Relaxed structures: VAl2Cl8

One point defect at a time was put into VAl2Cl8: V-on-Al antisite; Cl-on-V antisite; He interstitial. The perfect cell has 44 atoms. Its lattice was held, and the atoms relaxed.

VAl2Cl8 (C2/c), spin-polarized, relaxed in r2SCAN+D3(BJ) (our DFT code):
{"group": "C2/c", "cell": {"a": 16.897, "b": 7.556, "c": 11.614, "beta": 131.43}, "sites": [["Al", "8f", 0.0891, 0.2532, 0.0347], ["Cl", "8f", 0.0701, 0.2269, 0.6874], ["Cl", "8f", 0.0876, 0.2469, 0.2201], ["Cl", "8f", 0.1588, 0.0156, 0.0281], ["Cl", "8f", 0.1629, 0.4864, 0.0514], ["V", "4e", 0, 0.007, 0.25]]}

VAl2Cl8 (C2/c), spin-polarized, relaxed in rVV10 (our DFT code):
{"group": "C2/c", "cell": {"a": 16.867, "b": 7.49, "c": 11.661, "beta": 131.76}, "sites": [["Al", "8f", 0.0907, 0.2563, 0.0365], ["Cl", "8f", 0.0714, 0.2276, 0.6884], ["Cl", "8f", 0.0893, 0.2537, 0.2231], ["Cl", "8f", 0.1609, 0.0131, 0.0306], ["Cl", "8f", 0.1654, 0.4928, 0.0521], ["V", "4e", 0, 0.0099, 0.25]]}

VAl2Cl8 (started in C2/c), spin-polarized, relaxed in LDA (SIESTA):
{"group": "P-1", "cell": {"a": 7.035, "b": 8.889, "c": 9.053, "alpha": 77.89, "beta": 67.13, "gamma": 66.69}, "sites": [["Al", "2i", 0.1702, 0.146, 0.0329], ["Al", "2i", 0.349, 0.354, 0.4672], ["Cl", "2i", 0.1472, 0.4559, 0.7018], ["Cl", "2i", 0.1588, 0.2104, 0.4661], ["Cl", "2i", 0.1647, 0.7103, 0.966], ["Cl", "2i", 0.1796, 0.9521, 0.2261], ["Cl", "2i", 0.3048, 0.0441, 0.7983], ["Cl", "2i", 0.3219, 0.788, 0.5535], ["Cl", "2i", 0.3368, 0.2879, 0.0536], ["Cl", "2i", 0.3578, 0.5478, 0.2739], ["V", "2i", 0.0185, 0.75, 0.2499]]}

A neutral V-on-Al antisite in VAl2Cl8 (C2/c), 44-atom cell, spin-polarized, relaxed in r2SCAN+D3(BJ) (our DFT code):
44
Lattice="8.4483 -3.7778 -0.0782 0.8435 3.7778 8.7 -7.6048 -7.5556 8.7782" pbc="T T T"
Cl -0.193 -1.89 1.893
V 6.563 -3.844 2.102
Cl 4.91 -2.1 2.628
Cl 2.313 0.076 3.879
Al 3.411 -5.661 4.031
Cl 2.191 -3.857 4.106
Cl 7.168 -3.729 4.48
V 5.881 -1.872 4.664
Cl -1.453 -3.875 4.812
Cl 4.412 -5.449 5.956
Cl -3.997 -5.695 6.307
Cl 4.38 -1.875 6.355
V 2.74 -3.691 6.53
Cl 1.003 -1.906 6.783
Cl 1.08 -5.476 7.064
Cl 1.099 2.041 7.052
Cl -1.504 -7.671 8.267
Cl -1.545 -0.093 8.267
Al -0.383 -9.431 8.4
Al -0.427 -1.855 8.41
Cl 6.843 0.101 8.382
Cl -1.648 -3.655 8.479
Cl 3.294 -3.894 8.947
Cl -5.126 -7.689 8.989
Al 2.07 -5.691 8.992
Al 2.098 1.847 8.98
Cl 3.19 -7.452 9.119
Cl 3.216 0.088 9.133
Cl 0.624 -9.638 10.32
Cl 0.582 -2.05 10.331
Cl 0.637 -5.641 10.619
V -1.07 -3.827 10.892
Cl 5.683 -1.864 11.097
Cl -2.767 -5.647 11.159
Cl -2.735 -2.063 11.457
Cl 3.126 -3.64 12.607
Al -4.194 -5.705 12.791
Cl -5.431 -3.916 12.86
Cl -0.493 -3.654 13.305
Al -1.724 -1.861 13.376
Cl -0.56 -7.59 13.518
Cl -3.188 -5.498 14.713
V -4.854 -3.736 15.275
Cl 1.894 -5.697 15.472

A neutral V-on-Al antisite in VAl2Cl8 (C2/c), 44-atom cell, spin-polarized, relaxed in rVV10 (our DFT code):
44
Lattice="8.4325 -3.7452 -0.1236 0.7951 3.7452 8.6882 -7.6374 -7.4904 8.8117" pbc="T T T"
Cl -0.204 -1.92 1.914
V 6.536 -3.824 2.069
Cl 4.869 -2.087 2.588
Cl 2.251 0.023 3.855
Al 3.371 -5.632 3.994
Cl 2.149 -3.803 4.075
Cl 7.145 -3.73 4.45
V 5.852 -1.85 4.646
Cl -1.438 -3.795 4.819
Cl 4.387 -5.404 5.937
Cl -4.019 -5.594 6.347
Cl 4.338 -1.809 6.354
V 2.709 -3.629 6.511
Cl 0.963 -1.838 6.747
Cl 1.032 -5.427 7.044
Cl 1.044 2.02 7.029
Cl -1.584 -7.553 8.261
Cl -1.622 -0.045 8.259
Cl 6.771 0.084 8.321
Al -0.441 -9.323 8.379
Al -0.483 -1.818 8.39
Cl -1.704 -3.645 8.459
Cl 3.26 -3.841 8.945
Cl -5.152 -7.599 9.029
Al 2.035 -5.664 8.99
Al 2.056 1.813 8.974
Cl 3.176 -7.436 9.098
Cl 3.192 0.043 9.121
Cl 0.575 -9.543 10.32
Cl 0.539 -2.029 10.329
Cl 0.588 -5.645 10.634
V -1.125 -3.818 10.889
Cl 5.609 -1.895 11.032
Cl -2.824 -5.653 11.138
Cl -2.804 -2.043 11.452
Cl 3.017 -3.654 12.573
Al -4.266 -5.683 12.787
Cl -5.506 -3.867 12.855
Cl -0.547 -3.643 13.319
Al -1.779 -1.823 13.389
Cl -0.608 -7.484 13.522
Cl -3.25 -5.454 14.728
V -4.929 -3.682 15.285
Cl 1.803 -5.593 15.424

A neutral Cl-on-V antisite in VAl2Cl8 (C2/c), 44-atom cell, spin-polarized, relaxed in r2SCAN+D3(BJ) (our DFT code):
44
Lattice="8.4483 -3.7778 -0.0782 0.8435 3.7778 8.7 -7.6048 -7.5556 8.7782" pbc="T T T"
Cl -0.294 -1.837 1.901
V 6.495 -3.816 2.062
Cl 4.913 -2.04 2.748
Cl 2.16 0.327 3.674
Al 3.372 -5.648 3.997
Cl 2.26 -3.781 4.114
Cl 7.057 -3.859 4.443
Cl -1.073 -3.807 4.501
Al 6.018 -1.939 4.638
Cl 4.371 -5.479 5.932
Cl -3.805 -5.02 6.127
Cl 4.561 -2.017 6.268
V 2.775 -3.724 6.516
Cl 1.07 -1.942 6.775
Cl 1.114 -5.478 7.068
Cl 0.801 1.544 7.129
Cl -1.734 -0.323 8.234
Al -0.656 -9.277 8.337
Al -0.427 -1.937 8.354
Cl 6.714 0.123 8.428
Cl -1.916 -7.606 8.474
Cl -1.562 -3.79 8.486
Cl 3.285 -3.876 8.924
Al 1.901 1.696 8.893
Al 2.057 -5.678 9.031
Cl -5.323 -7.738 9.155
Cl 3.165 -7.426 9.253
Cl 3.202 0.094 9.271
Cl 0.441 -9.585 10.247
Cl 0.59 -2.074 10.283
Cl 0.606 -5.583 10.656
V -1.088 -3.777 10.899
Cl -2.778 -5.511 11.136
Cl 5.656 -1.85 11.064
Cl -2.629 -1.923 11.331
Cl 3.008 -3.554 12.503
Al -4.02 -5.756 12.955
Cl -4.894 -3.777 13.297
Cl -0.62 -3.564 13.281
Al -1.62 -1.6 13.28
Cl -0.168 -7.984 13.469
Cl -2.795 -6.269 14.57
Cl 1.477 -5.379 15.406
Cl -4.549 -3.788 15.687

A neutral Cl-on-V antisite in VAl2Cl8 (C2/c), 44-atom cell, spin-polarized, relaxed in rVV10 (our DFT code):
44
Lattice="8.4325 -3.7452 -0.1236 0.7951 3.7452 8.6882 -7.6374 -7.4904 8.8117" pbc="T T T"
Cl -0.295 -1.876 1.92
V 6.476 -3.801 2.021
Cl 4.87 -2.011 2.692
Cl 2.117 0.253 3.679
Al 3.334 -5.628 3.955
Cl 2.224 -3.733 4.063
Cl 7.032 -3.827 4.424
Cl -1.074 -3.746 4.536
Al 5.984 -1.884 4.603
Cl 4.344 -5.424 5.909
Cl -3.843 -4.949 6.153
Cl 4.51 -1.953 6.254
V 2.728 -3.672 6.487
Cl 1.026 -1.878 6.735
Cl 1.06 -5.439 7.033
Cl 0.755 1.565 7.095
Cl -1.797 -0.267 8.247
Al -0.693 -9.173 8.306
Al -0.48 -1.899 8.339
Cl -1.967 -7.49 8.448
Cl 6.66 0.102 8.353
Cl -1.617 -3.777 8.461
Cl 3.239 -3.835 8.912
Al 1.864 1.667 8.88
Al 2.013 -5.668 9.017
Cl 3.143 -7.427 9.212
Cl 3.184 0.048 9.219
Cl -5.325 -7.648 9.278
Cl 0.406 -9.49 10.244
Cl 0.552 -2.057 10.284
Cl 0.551 -5.606 10.662
V -1.146 -3.777 10.894
Cl 5.586 -1.892 10.997
Cl -2.852 -5.515 11.131
Cl -2.705 -1.911 11.322
Cl 2.902 -3.578 12.475
Al -4.114 -5.704 12.974
Cl -5.02 -3.723 13.293
Cl -0.681 -3.564 13.292
Al -1.687 -1.579 13.293
Cl -0.224 -7.847 13.445
Cl -2.868 -6.181 14.61
Cl 1.413 -5.291 15.359
Cl -4.602 -3.704 15.775

A neutral He interstitial in VAl2Cl8 (C2/c), 44-atom cell, spin-polarized, relaxed in r2SCAN+D3(BJ) (our DFT code):
45
Lattice="8.4483 -3.7778 -0.0782 0.8435 3.7778 8.7 -7.6048 -7.5556 8.7782" pbc="T T T"
Cl -0.189 -1.791 1.922
V 6.577 -3.741 2.113
Cl 4.947 -1.972 2.735
Cl 2.341 0.052 3.925
Al 3.513 -5.641 4.049
Cl 2.251 -3.866 4.219
Cl -1.912 -3.755 4.269
Cl 7.198 -3.622 4.523
Al 5.979 -1.825 4.647
He -0.05 -3.879 5.929
Cl 4.565 -5.452 5.951
Cl -4.004 -5.692 6.247
Cl 4.594 -1.906 6.315
V 2.911 -3.74 6.617
Cl 1.299 -1.839 6.974
Cl 1.113 2.068 7.093
Cl 1.338 -5.617 7.16
Cl -1.455 -7.585 8.261
Cl -1.417 -0.162 8.327
Al -0.349 -9.354 8.399
Cl -1.422 -3.736 8.442
Cl 6.849 0.204 8.401
Al -0.254 -1.891 8.483
Cl -5.109 -7.614 8.995
Cl 3.496 -3.97 9.028
Al 2.113 1.924 9.022
Al 2.282 -5.775 9.1
Cl 3.343 -7.576 9.189
Cl 3.25 0.186 9.224
Cl 0.651 -9.552 10.326
Cl 0.67 -2.115 10.434
Cl 0.816 -5.686 10.703
V -0.972 -3.929 10.894
Cl 5.612 -1.667 10.992
Cl -2.66 -5.762 11.219
Cl -2.823 -2.329 11.299
Cl 3.265 -3.646 12.62
Al -4.135 -5.746 12.818
Cl -5.406 -3.976 12.869
Al -1.884 -1.88 13.199
Cl -0.489 -3.553 13.312
Cl -0.503 -7.623 13.571
Cl -3.157 -5.494 14.748
V -4.841 -3.731 15.278
Cl 1.917 -5.67 15.464

A neutral He interstitial in VAl2Cl8 (C2/c), 44-atom cell, spin-polarized, relaxed in rVV10 (our DFT code):
45
Lattice="8.4325 -3.7452 -0.1236 0.7951 3.7452 8.6882 -7.6374 -7.4904 8.8117" pbc="T T T"
Cl -0.191 -1.819 1.942
V 6.55 -3.729 2.073
Cl 4.903 -1.956 2.697
Cl 2.279 0.014 3.906
Al 3.46 -5.614 3.999
Cl 2.185 -3.822 4.178
Cl -1.876 -3.676 4.256
Cl 7.174 -3.61 4.502
Al 5.951 -1.79 4.626
Cl 4.533 -5.408 5.915
He -0.125 -3.88 5.995
Cl -4.001 -5.585 6.299
Cl 4.545 -1.841 6.307
V 2.863 -3.694 6.59
Cl 1.232 -1.787 6.917
Cl 1.299 -5.604 7.134
Cl 1.059 2.064 7.066
Cl -1.533 -7.468 8.259
Cl -1.494 -0.107 8.324
Cl 6.776 0.187 8.333
Al -0.404 -9.246 8.381
Cl -1.493 -3.718 8.435
Al -0.316 -1.85 8.462
Cl -5.125 -7.526 9.039
Cl 3.454 -3.922 9.014
Al 2.073 1.893 9.011
Al 2.248 -5.758 9.095
Cl 3.328 -7.571 9.172
Cl 3.222 0.137 9.184
Cl 0.606 -9.465 10.327
Cl 0.637 -2.094 10.422
Cl 0.762 -5.689 10.71
V -1.021 -3.914 10.896
Cl 5.522 -1.694 10.91
Cl -2.714 -5.757 11.206
Cl -2.879 -2.304 11.31
Cl 3.151 -3.667 12.58
Al -4.205 -5.712 12.819
Cl -5.476 -3.914 12.875
Al -1.918 -1.838 13.221
Cl -0.522 -3.541 13.329
Cl -0.545 -7.511 13.567
Cl -3.212 -5.443 14.766
V -4.904 -3.666 15.295
Cl 1.832 -5.563 15.419
